Relaxed structures: SnSe2

Superlattices of SnSe2 and HfSe2 were built with (0001) interfaces. Each has n planes of Sn and then n of Hf, and n was varied. Each stands free: its atoms and lattice relaxed, so the two kinds of layer share one in-plane lattice. The two pure crystals are given unstrained, in the same structure.

SnSe2 (P-3m1), relaxed in rVV10 (our DFT code):
{"group": "P-3m1", "cell": {"a": 3.934, "c": 6.059}, "sites": [["Se", "2d", "1/3", "2/3", 0.2657], ["Sn", "1a", 0, 0, 0]]}

HfSnSe4 (P-3m1), 1 + 1 superlattice, relaxed in r2SCAN+D3(BJ) (our DFT code):
{"group": "P-3m1", "cell": {"a": 3.788, "c": 12.462}, "sites": [["Hf", "1a", 0, 0, 0], ["Se", "2d", "1/3", "2/3", 0.1237], ["Se", "2d", "1/3", "2/3", 0.6272], ["Sn", "1b", 0, 0, 0.5]]}

HfSnSe4 (P-3m1), 1 + 1 superlattice, relaxed in rVV10 (our DFT code):
{"group": "P-3m1", "cell": {"a": 3.856, "c": 12.378}, "sites": [["Hf", "1a", 0, 0, 0], ["Se", "2d", "1/3", "2/3", 0.1262], ["Se", "2d", "1/3", "2/3", 0.6318], ["Sn", "1b", 0, 0, 0.5]]}

HfSnSe4 (P-3m1), 1 + 1 superlattice, relaxed in optB88-vdW (Quantum ESPRESSO):
{"group": "P-3m1", "cell": {"a": 3.825, "c": 12.489}, "sites": [["Hf", "1a", 0, 0, 0], ["Se", "2d", "1/3", "2/3", 0.1243], ["Se", "2d", "1/3", "2/3", 0.6296], ["Sn", "1b", 0, 0, 0.5]]}

HfSnSe4 (P-3m1), 1 + 1 superlattice, relaxed in r2SCAN+rVV10 (our DFT code):
{"group": "P-3m1", "cell": {"a": 3.789, "c": 12.466}, "sites": [["Hf", "1a", 0, 0, 0], ["Se", "2d", "1/3", "2/3", 0.1238], ["Se", "2d", "1/3", "2/3", 0.6273], ["Sn", "1b", 0, 0, 0.5]]}

HfSnSe4 (P-3m1), 2 + 2 superlattice, relaxed in r2SCAN+D3(BJ) (our DFT code):
{"group": "P-3m1", "cell": {"a": 3.788, "c": 24.909}, "sites": [["Hf", "2c", 0, 0, 0.124], ["Se", "2d", "1/3", "2/3", 0.1859], ["Se", "2d", "1/3", "2/3", 0.4377], ["Se", "2d", "1/3", "2/3", 0.6895], ["Se", "2d", "1/3", "2/3", 0.9378], ["Sn", "2c", 0, 0, 0.3741]]}

HfSnSe4 (P-3m1), 2 + 2 superlattice, relaxed in rVV10 (our DFT code):
{"group": "P-3m1", "cell": {"a": 3.858, "c": 24.683}, "sites": [["Hf", "2c", 0, 0, 0.1243], ["Se", "2d", "1/3", "2/3", 0.1876], ["Se", "2d", "1/3", "2/3", 0.4411], ["Se", "2d", "1/3", "2/3", 0.691], ["Se", "2d", "1/3", "2/3", 0.9388], ["Sn", "2c", 0, 0, 0.375]]}

HfSe2 (P-3m1), relaxed in r2SCAN+D3(BJ) (our DFT code):
{"group": "P-3m1", "cell": {"a": 3.752, "c": 6.206}, "sites": [["Hf", "1a", 0, 0, 0], ["Se", "2d", "1/3", "2/3", 0.2508]]}

HfSe2 (P-3m1), relaxed in optB88-vdW (Quantum ESPRESSO):
{"group": "P-3m1", "cell": {"a": 3.773, "c": 6.251}, "sites": [["Hf", "1a", 0, 0, 0], ["Se", "2d", "1/3", "2/3", 0.252]]}
